Relaxed structures: LaSbO4

In LaSbO4, every Sb atom was replaced by Nb or Bi. Each began in the structure of LaSbO4, and the atoms and the lattice relaxed within its symmetry.

LaSbO4 (I41/a), relaxed in LDA (VASP):
{"group": "I4_1/a", "origin": 2, "cell": {"a": 5.367, "c": 11.421}, "sites": [["La", "4a", 0, 0.25, 0.125], ["O", "16f", 0.1747, 0.4934, 0.7141], ["Sb", "4b", 0, 0.25, 0.625]]}

LaSbO4 (I41/a), relaxed in MS-B86bl (VASP):
{"group": "I4_1/a", "origin": 2, "cell": {"a": 5.458, "c": 11.831}, "sites": [["La", "4b", 0, 0.25, 0.625], ["O", "16f", 0.1657, 0.4984, 0.21], ["Sb", "4a", 0, 0.25, 0.125]]}

LaNbO4 (I41/a), relaxed in MS-B86bl (VASP):
{"group": "I4_1/a", "origin": 2, "cell": {"a": 5.425, "c": 11.738}, "sites": [["La", "4a", 0, 0.25, 0.125], ["Nb", "4b", 0, 0.25, 0.625], ["O", "16f", 0.157, 0.4955, 0.7097]]}

LaBiO4 (I41/a), unstable to distortion according to a learned potential, relaxed in r2SCAN (our DFT code):
{"group": "I4_1/a", "origin": 2, "cell": {"a": 5.54, "c": 11.721}, "sites": [["Bi", "4b", 0, 0.25, 0.625], ["La", "4a", 0, 0.25, 0.125], ["O", "16f", 0.1842, 0.498, 0.7165]]}

LaBiO4 (I41/a), unstable to distortion according to a learned potential, relaxed in LDA (VASP):
{"group": "I4_1/a", "origin": 2, "cell": {"a": 5.471, "c": 11.418}, "sites": [["Bi", "4a", 0, 0.25, 0.125], ["La", "4b", 0, 0.25, 0.625], ["O", "16f", 0.1937, 0.4945, 0.2209]]}

LaBiO4 (I41/a), unstable to distortion according to a learned potential, relaxed in r2SCAN+D3(BJ) (our DFT code):
{"group": "I4_1/a", "origin": 2, "cell": {"a": 5.525, "c": 11.661}, "sites": [["Bi", "4a", 0, 0.25, 0.125], ["La", "4b", 0, 0.25, 0.625], ["O", "16f", 0.1856, 0.4971, 0.2172]]}

LaBiO4 (I41/a), unstable to distortion according to a learned potential, relaxed in MS-B86bl (VASP):
{"group": "I4_1/a", "origin": 2, "cell": {"a": 5.574, "c": 11.88}, "sites": [["Bi", "4b", 0, 0.25, 0.625], ["La", "4a", 0, 0.25, 0.125], ["O", "16f", 0.1834, 0.0019, 0.2844]]}

LaBiO4 (I41/a), held on the lattice of LaSbO4, relaxed in r2SCAN (our DFT code):
{"group": "I4_1/a", "origin": 2, "cell": {"a": 5.426, "c": 11.72}, "sites": [["Bi", "4b", 0, 0.25, 0.625], ["La", "4a", 0, 0.25, 0.125], ["O", "16f", 0.1883, 0.4966, 0.7183]]}

LaBiO4 (I41/a), held on the lattice of LaSbO4, relaxed in PBEsol (our DFT code):
{"group": "I4_1/a", "origin": 2, "cell": {"a": 5.401, "c": 11.6}, "sites": [["Bi", "4b", 0, 0.25, 0.625], ["La", "4a", 0, 0.25, 0.125], ["O", "16f", 0.1931, 0.4959, 0.7205]]}

LaBiO4 (I41/a), held on the lattice of LaSbO4, relaxed in LDA (VASP):
{"group": "I4_1/a", "origin": 2, "cell": {"a": 5.368, "c": 11.42}, "sites": [["Bi", "4b", 0, 0.25, 0.625], ["La", "4a", 0, 0.25, 0.125], ["O", "16f", 0.1971, 0.4934, 0.7225]]}

LaBiO4 (I41/a), held on the lattice of LaSbO4, relaxed in MS-B86bl (VASP):
{"group": "I4_1/a", "origin": 2, "cell": {"a": 5.458, "c": 11.832}, "sites": [["Bi", "4a", 0, 0.25, 0.125], ["La", "4b", 0, 0.25, 0.625], ["O", "16f", 0.1883, 0.4999, 0.2178]]}
